Relaxed structures: Cu2CdSiSe4

In Cu2CdSiSe4, one Cd atom in 4 was replaced by Na, Tl or Bi. All runs used one cell of 32 atoms, in which the atoms and the lattice relaxed.

Cu2CdSiSe4 (Pmn21), relaxed in r2SCAN+D3(BJ):
{"group": "Pmn2_1", "cell": {"a": 7.969, "b": 6.763, "c": 6.534}, "sites": [["Cd", "2a", 0, 0.3486, 0.9947], ["Cu", "4b", 0.2477, 0.1759, 0.5003], ["Se", "2a", 0, 0.3518, 0.3993], ["Se", "2a", 0, 0.7082, 0.8425], ["Se", "4b", 0.2281, 0.8433, 0.3646], ["Si", "2a", 0, 0.6781, 0.4925]]}

Cu2CdSiSe4 (Pmn21), relaxed in HSEsol:
{"group": "Pmn2_1", "cell": {"a": 7.949, "b": 6.771, "c": 6.519}, "sites": [["Cd", "2a", 0, 0.3489, 0.9939], ["Cu", "4b", 0.2475, 0.1762, 0.4999], ["Se", "2a", 0, 0.3545, 0.3972], ["Se", "2a", 0, 0.7055, 0.8419], ["Se", "4b", 0.2282, 0.842, 0.3667], ["Si", "2a", 0, 0.678, 0.4926]]}

Na substituting for Cd in Cu2CdSiSe4 (Pmn21), 1 in 4, relaxed in r2SCAN:
32
Lattice="0 -6.7917 -6.5839 0 6.7838 -6.5758 8.0731 -0.004 -6.5798" pbc="T T T"
Cu 6.062 1.18 -16.477
Se 5.758 1.009 -14.103
Se 4.029 -2.407 -13.821
Cu 2.023 -1.207 -13.179
Cu 6.007 -1.195 -13.156
Si 4.021 2.142 -13.23
Se 4.033 -4.804 -10.917
Se 4.04 1.984 -10.913
Se 1.822 -1.088 -10.765
Se 6.233 -1.062 -10.762
Se 6.251 5.7 -10.761
Se 0 2.401 -10.504
Cd 4.032 -2.351 -9.905
Si 0 -2.214 -9.882
Cu 2.011 1.184 -9.897
Cu 6.07 1.205 -9.859
Cd 4.041 4.436 -9.901
Se 0 -1.919 -7.583
Se 0 4.825 -7.622
Se 2.315 1.013 -7.523
Se 2.144 -5.705 -7.449
Se 5.929 1.083 -7.445
Se 4.044 -2.403 -7.241
Si 4.052 2.146 -6.65
Cd 0 -4.373 -6.593
Cu 2.067 -1.191 -6.576
Cu 6.05 -1.203 -6.599
Na 0 2.238 -6.644
Se 1.84 -1.058 -4.182
Se 0 2.395 -3.879
Si 0 -2.146 -3.297
Cu 2.003 1.209 -3.279

Na substituting for Cd in Cu2CdSiSe4 (Pmn21), 1 in 4, relaxed in PBEsol:
32
Lattice="0 -6.7359 -6.5398 0 6.7272 -6.5307 8.0152 -0.0044 -6.5352" pbc="T T T"
Cu 6.021 1.162 -16.374
Se 5.724 0.983 -14.026
Se 4 -2.358 -13.73
Cu 2.014 -1.192 -13.089
Cu 5.965 -1.185 -13.064
Si 3.992 2.128 -13.143
Se 4.003 -4.774 -10.824
Se 4.012 1.958 -10.819
Se 1.824 -1.072 -10.703
Se 6.171 -1.039 -10.699
Se 6.192 5.66 -10.699
Se 0 2.353 -10.434
Cd 4.003 -2.338 -9.835
Si 0 -2.203 -9.812
Cu 1.994 1.167 -9.839
Cu 6.022 1.189 -9.787
Cd 4.012 4.393 -9.83
Se 0 4.809 -7.554
Se 0 -1.893 -7.507
Se 2.291 0.987 -7.49
Se 2.113 -5.669 -7.406
Se 5.902 1.062 -7.401
Se 4.015 -2.354 -7.195
Cu 6.002 -1.188 -6.554
Si 4.023 2.133 -6.607
Na 0 2.227 -6.596
Cd 0 -4.332 -6.545
Cu 2.05 -1.181 -6.529
Se 1.845 -1.035 -4.163
Se 0 2.343 -3.844
Si 0 -2.129 -3.278
Cu 1.994 1.193 -3.252

Na substituting for Cd in Cu2CdSiSe4 (Pmn21), 1 in 4, relaxed in r2SCAN+D3(BJ):
32
Lattice="0 -6.7368 -6.549 0 6.7265 -6.5384 8.0346 -0.0051 -6.5437" pbc="T T T"
Cu 6.035 1.17 -16.385
Se 5.732 1 -14.028
Se 4.011 -2.377 -13.745
Si 3.998 2.125 -13.157
Cu 2.011 -1.201 -13.106
Cu 5.982 -1.189 -13.079
Se 4.015 -4.77 -10.857
Se 4.02 1.962 -10.851
Se 1.816 -1.078 -10.711
Se 6.202 -1.054 -10.702
Se 6.219 5.654 -10.705
Se 0 2.369 -10.446
Cd 4.011 -2.33 -9.848
Si 0 -2.198 -9.833
Cu 2 1.175 -9.841
Cu 6.041 1.198 -9.804
Cd 4.024 4.401 -9.843
Se 0 4.767 -7.57
Se 0 -1.897 -7.544
Se 2.303 1.005 -7.484
Se 2.13 -5.659 -7.413
Se 5.905 1.072 -7.408
Se 4.023 -2.372 -7.201
Cd 0 -4.335 -6.555
Cu 6.023 -1.196 -6.563
Si 4.036 2.13 -6.613
Na 0 2.198 -6.609
Cu 2.053 -1.184 -6.535
Se 1.832 -1.049 -4.159
Se 0 2.367 -3.869
Si 0 -2.133 -3.275
Cu 1.994 1.203 -3.26

Na substituting for Cd in Cu2CdSiSe4 (Pmn21), 1 in 4, relaxed in HSE06:
32
Lattice="0 -6.8269 -6.6114 0 6.8204 -6.6047 8.1171 -0.0033 -6.6081" pbc="T T T"
Cu 6.095 1.202 -16.544
Se 5.762 1.025 -14.154
Se 4.051 -2.439 -13.894
Si 4.029 2.159 -13.288
Cu 2.027 -1.226 -13.232
Cu 6.036 -1.203 -13.211
Se 4.056 -4.811 -10.984
Se 4.061 2.013 -10.981
Se 1.824 -1.108 -10.789
Se 6.273 -1.083 -10.792
Se 6.293 5.716 -10.785
Se 0 2.441 -10.564
Cd 4.052 -2.368 -9.952
Si 0 -2.224 -9.921
Cu 2.022 1.205 -9.936
Cu 6.106 1.224 -9.9
Cd 4.065 4.456 -9.949
Se 0 4.83 -7.675
Se 0 -1.94 -7.63
Se 2.155 -5.719 -7.462
Se 2.355 1.028 -7.545
Se 5.962 1.104 -7.459
Se 4.066 -2.436 -7.286
Na 0 2.234 -6.684
Si 4.088 2.162 -6.68
Cd 0 -4.387 -6.628
Cu 2.082 -1.199 -6.603
Cu 6.09 -1.223 -6.624
Se 1.844 -1.079 -4.184
Se 0 2.43 -3.904
Si 0 -2.157 -3.315
Cu 2.011 1.227 -3.292

Tl substituting for Cd in Cu2CdSiSe4 (Pmn21), 1 in 4, relaxed in r2SCAN:
32
Lattice="0 -6.8035 -6.6005 0 6.7823 -6.5786 8.1424 -0.0106 -6.5895" pbc="T T T"
Cu 6.114 1.168 -16.535
Se 5.712 0.936 -14.176
Se 4.05 -2.426 -13.852
Cu 2.044 -1.231 -13.188
Cu 6.044 -1.239 -13.172
Si 4.026 2.144 -13.242
Se 4.06 -4.821 -10.947
Se 4.082 1.972 -10.936
Se 1.836 -1.111 -10.777
Se 6.286 -1.071 -10.782
Se 6.307 5.682 -10.766
Se 0 2.394 -10.505
Cd 4.071 -2.368 -9.933
Si 0 -2.187 -9.873
Cu 2.028 1.179 -9.945
Cu 6.105 1.194 -9.859
Cd 4.072 4.425 -9.922
Se 0 4.933 -7.66
Se 0 -1.893 -7.58
Se 2.43 0.947 -7.586
Se 2.159 -5.71 -7.45
Se 5.983 1.083 -7.439
Se 4.093 -2.415 -7.263
Si 4.117 2.154 -6.652
Cd 0 -4.366 -6.604
Cu 2.098 -1.229 -6.582
Cu 6.099 -1.221 -6.599
Tl 0 2.227 -6.64
Se 1.856 -1.06 -4.193
Se 0 2.386 -3.75
Si 0 -2.147 -3.347
Cu 2.038 1.204 -3.27

Tl substituting for Cd in Cu2CdSiSe4 (Pmn21), 1 in 4, relaxed in PBEsol:
32
Lattice="0 -6.7531 -6.5456 0 6.7338 -6.5257 8.0735 -0.0096 -6.5356" pbc="T T T"
Cu 6.068 1.157 -16.397
Se 5.697 0.926 -14.058
Se 4.02 -2.375 -13.739
Cu 2.038 -1.217 -13.075
Cu 6.004 -1.229 -13.06
Si 3.997 2.138 -13.133
Se 4.03 -4.797 -10.831
Se 4.044 1.946 -10.821
Se 1.838 -1.09 -10.694
Se 6.215 -1.051 -10.698
Se 6.236 5.653 -10.684
Se 0 2.348 -10.425
Cu 2.006 1.166 -9.862
Cd 4.036 -2.36 -9.848
Si 0 -2.181 -9.801
Cu 6.051 1.18 -9.781
Cd 4.037 4.384 -9.838
Se 0 4.935 -7.58
Se 0 -1.884 -7.501
Se 2.377 0.935 -7.522
Se 2.135 -5.685 -7.401
Se 5.938 1.059 -7.391
Se 4.053 -2.365 -7.203
Cd 0 -4.341 -6.555
Si 4.076 2.148 -6.597
Tl 0 2.256 -6.604
Cu 2.069 -1.219 -6.525
Cu 6.036 -1.207 -6.539
Se 1.859 -1.042 -4.163
Se 0 2.334 -3.747
Si 0 -2.138 -3.325
Cu 2.022 1.189 -3.246

Tl substituting for Cd in Cu2CdSiSe4 (Pmn21), 1 in 4, relaxed in r2SCAN+D3(BJ):
32
Lattice="0 -6.7553 -6.5651 0 6.732 -6.541 8.096 -0.0116 -6.553" pbc="T T T"
Cu 6.081 1.161 -16.443
Se 5.684 0.924 -14.099
Se 4.026 -2.403 -13.778
Si 4.003 2.127 -13.169
Cu 2.034 -1.228 -13.114
Cu 6.01 -1.24 -13.094
Se 4.037 -4.792 -10.885
Se 4.059 1.952 -10.873
Se 1.829 -1.101 -10.721
Se 6.249 -1.062 -10.722
Se 6.267 5.642 -10.709
Se 0 2.368 -10.447
Cd 4.048 -2.35 -9.879
Cu 2.015 1.172 -9.89
Cd 4.048 4.394 -9.867
Si 0 -2.171 -9.823
Cu 6.068 1.186 -9.801
Se 0 4.888 -7.61
Se 0 -1.871 -7.539
Se 2.412 0.936 -7.546
Se 2.142 -5.671 -7.411
Se 5.954 1.072 -7.399
Se 4.07 -2.392 -7.225
Cd 0 -4.329 -6.567
Cu 6.062 -1.216 -6.561
Si 4.093 2.138 -6.616
Tl 0 2.201 -6.603
Cu 2.086 -1.228 -6.541
Se 1.847 -1.05 -4.169
Se 0 2.363 -3.737
Si 0 -2.134 -3.327
Cu 2.028 1.198 -3.248

Tl substituting for Cd in Cu2CdSiSe4 (Pmn21), 1 in 4, relaxed in HSE06:
32
Lattice="0 -6.8589 -6.6241 0 6.8405 -6.6052 8.162 -0.0092 -6.6146" pbc="T T T"
Cu 6.13 1.194 -16.594
Se 5.734 0.974 -14.193
Se 4.065 -2.473 -13.919
Si 4.029 2.171 -13.289
Cu 6.063 -1.257 -13.22
Cu 2.056 -1.241 -13.232
Se 4.071 -4.839 -11.003
Se 4.091 2.01 -10.993
Se 1.837 -1.127 -10.792
Se 6.307 -1.096 -10.801
Se 6.325 5.723 -10.783
Se 0 2.452 -10.562
Cd 4.08 -2.397 -9.976
Cu 2.032 1.203 -9.979
Cd 4.082 4.453 -9.966
Si 0 -2.203 -9.919
Cu 6.125 1.206 -9.901
Se 0 4.936 -7.698
Se 0 -1.94 -7.633
Se 2.428 0.983 -7.579
Se 2.168 -5.743 -7.464
Se 5.994 1.107 -7.454
Se 4.096 -2.464 -7.305
Si 4.133 2.181 -6.674
Tl 0 2.261 -6.69
Cd 0 -4.4 -6.637
Cu 2.099 -1.248 -6.605
Cu 6.106 -1.232 -6.618
Se 1.855 -1.087 -4.187
Se 0 2.441 -3.82
Si 0 -2.167 -3.36
Cu 2.037 1.215 -3.286

Bi substituting for Cd in Cu2CdSiSe4 (Pmn21), 1 in 4, spin-polarized, relaxed in r2SCAN:
32
Lattice="0 -6.7997 -6.6184 0 6.7816 -6.5995 8.1381 -0.009 -6.609" pbc="T T T"
Cu 6.126 1.206 -16.628
Se 5.7 0.992 -14.256
Se 4.057 -2.39 -13.896
Cu 1.999 -1.233 -13.26
Si 4.002 2.181 -13.298
Cu 6.045 -1.196 -13.218
Se 4.058 -4.794 -11.001
Se 4.08 1.997 -10.991
Se 1.842 -1.085 -10.837
Se 6.274 -1.073 -10.822
Se 6.296 5.706 -10.828
Se 0 2.42 -10.585
Cd 4.063 -2.351 -9.954
Cu 2.012 1.215 -10.019
Si 0 -2.109 -9.912
Cu 6.062 1.162 -9.894
Cd 4.075 4.44 -9.945
Se 0 4.739 -7.673
Se 0 -1.85 -7.617
Se 2.438 1.001 -7.647
Se 2.15 -5.707 -7.478
Se 5.988 1.083 -7.468
Se 4.081 -2.381 -7.287
Cu 6.139 -1.224 -6.651
Si 4.136 2.19 -6.689
Cd 0 -4.333 -6.648
Cu 2.093 -1.187 -6.609
Bi 0 1.798 -6.322
Se 1.864 -1.064 -4.213
Se 0 2.406 -3.616
Si 0 -2.132 -3.334
Cu 2.076 1.171 -3.285

Bi substituting for Cd in Cu2CdSiSe4 (Pmn21), 1 in 4, spin-polarized, relaxed in PBEsol:
32
Lattice="0 -6.7401 -6.5756 0 6.7048 -6.539 8.0843 -0.0176 -6.5573" pbc="T T T"
Cu 6.09 1.172 -16.509
Se 5.668 0.968 -14.165
Se 4.042 -2.34 -13.784
Cu 1.97 -1.254 -13.164
Si 3.966 2.154 -13.193
Cu 6.017 -1.169 -13.106
Se 4.034 -4.769 -10.9
Se 4.051 1.954 -10.881
Se 1.851 -1.071 -10.771
Se 6.233 5.651 -10.753
Se 6.22 -1.062 -10.733
Se 0 2.35 -10.524
Cu 1.994 1.189 -9.951
Cd 4.032 -2.342 -9.873
Cd 4.052 4.381 -9.855
Si 0 -2.085 -9.841
Cu 6.025 1.147 -9.823
Se 2.416 0.985 -7.608
Se 0 -1.815 -7.537
Se 0 4.57 -7.548
Se 2.119 -5.684 -7.441
Se 5.965 1.039 -7.423
Se 4.043 -2.322 -7.227
Cd 0 -4.291 -6.628
Cu 6.114 -1.236 -6.607
Si 4.119 2.171 -6.635
Cu 2.067 -1.152 -6.549
Bi 0 1.736 -6.261
Se 1.864 -1.044 -4.176
Se 0 2.359 -3.561
Si 0 -2.133 -3.306
Cu 2.059 1.165 -3.266

Bi substituting for Cd in Cu2CdSiSe4 (Pmn21), 1 in 4, spin-polarized, relaxed in r2SCAN+D3(BJ):
32
Lattice="0 -6.7503 -6.5885 0 6.7268 -6.5639 8.0879 -0.0118 -6.5762" pbc="T T T"
Cu 6.09 1.193 -16.55
Se 5.67 0.98 -14.194
Se 4.032 -2.369 -13.83
Cu 1.983 -1.237 -13.194
Si 3.978 2.16 -13.233
Cu 6.005 -1.189 -13.149
Se 4.031 -4.765 -10.949
Se 4.057 1.974 -10.937
Se 1.834 -1.079 -10.79
Se 6.232 -1.066 -10.769
Se 6.254 5.659 -10.777
Se 0 2.393 -10.541
Cu 1.998 1.205 -9.973
Cd 4.037 -2.336 -9.905
Si 0 -2.093 -9.861
Cd 4.051 4.403 -9.893
Cu 6.022 1.152 -9.84
Se 0 -1.823 -7.578
Se 2.417 0.992 -7.617
Se 0 4.673 -7.628
Se 2.133 -5.673 -7.443
Se 5.955 1.066 -7.431
Se 4.056 -2.357 -7.254
Si 4.11 2.171 -6.657
Cd 0 -4.294 -6.624
Cu 2.083 -1.177 -6.573
Cu 6.105 -1.226 -6.618
Bi 0 1.771 -6.274
Se 1.856 -1.054 -4.193
Se 0 2.382 -3.577
Si 0 -2.119 -3.318
Cu 2.066 1.164 -3.264

Bi substituting for Cd in Cu2CdSiSe4 (Pmn21), 1 in 4, spin-polarized, relaxed in HSEsol:
32
Lattice="0 -6.7545 -6.5655 0 6.7322 -6.5423 8.0805 -0.0111 -6.5539" pbc="T T T"
Cu 6.087 1.2 -16.489
Se 5.65 0.978 -14.125
Se 4.028 -2.385 -13.798
Si 3.968 2.166 -13.184
Cu 1.987 -1.235 -13.149
Cu 6 -1.204 -13.104
Se 4.031 -4.751 -10.911
Se 4.049 1.993 -10.899
Se 1.834 -1.086 -10.736
Se 6.231 -1.07 -10.72
Se 6.247 5.658 -10.724
Se 0 2.415 -10.509
Cd 4.038 -2.336 -9.88
Cu 1.994 1.211 -9.936
Cd 4.043 4.407 -9.868
Si 0 -2.099 -9.834
Cu 6.018 1.16 -9.807
Se 0 -1.846 -7.559
Se 2.431 0.989 -7.571
Se 0 4.678 -7.602
Se 2.125 -5.658 -7.406
Se 5.956 1.085 -7.394
Se 4.052 -2.374 -7.244
Cd 0 -4.298 -6.597
Cu 2.081 -1.193 -6.55
Cu 6.094 -1.224 -6.596
Si 4.113 2.178 -6.63
Bi 0 1.759 -6.29
Se 1.85 -1.059 -4.166
Se 0 2.394 -3.616
Si 0 -2.118 -3.301
Cu 2.062 1.171 -3.253

Bi substituting for Cd in Cu2CdSiSe4 (Pmn21), 1 in 4, spin-polarized, relaxed in HSE06:
32
Lattice="0 -6.8446 -6.6378 0 6.8325 -6.625 8.1771 -0.0061 -6.6314" pbc="T T T"
Cu 6.16 1.232 -16.681
Se 5.715 1.016 -14.273
Se 4.078 -2.43 -13.958
Cu 2.01 -1.242 -13.303
Cu 6.072 -1.214 -13.262
Si 4.015 2.207 -13.341
Se 4.081 -4.804 -11.05
Se 4.096 2.034 -11.044
Se 1.845 -1.103 -10.848
Se 6.315 -1.089 -10.84
Se 6.332 5.735 -10.842
Se 0 2.477 -10.633
Cd 4.088 -2.369 -9.996
Si 0 -2.126 -9.951
Cu 2.017 1.238 -10.049
Cd 4.09 4.469 -9.99
Cu 6.089 1.179 -9.924
Se 0 -1.881 -7.665
Se 0 4.77 -7.718
Se 2.462 1.022 -7.642
Se 2.161 -5.72 -7.481
Se 6.017 1.119 -7.475
Se 4.1 -2.424 -7.327
Cd 0 -4.352 -6.67
Cu 6.167 -1.236 -6.672
Si 4.162 2.213 -6.709
Cu 2.105 -1.208 -6.63
Bi 0 1.816 -6.374
Se 1.862 -1.083 -4.209
Se 0 2.446 -3.68
Si 0 -2.144 -3.344
Cu 2.088 1.185 -3.293
